Relaxed structures: In2O3

In In2O3, every In atom was replaced by Al, Sc, Ga or Y. Each began in the structure of In2O3, and the atoms and the lattice relaxed within its symmetry.

Y2O3 (R-3c), held on the lattice of In2O3, relaxed in PBEsol (Quantum ESPRESSO):
{"group": "R-3c", "cell": {"a": 5.501, "c": 14.496}, "sites": [["O", "18e", 0, 0.2892, 0.75], ["Y", "12c", 0, 0, 0.1396]]}
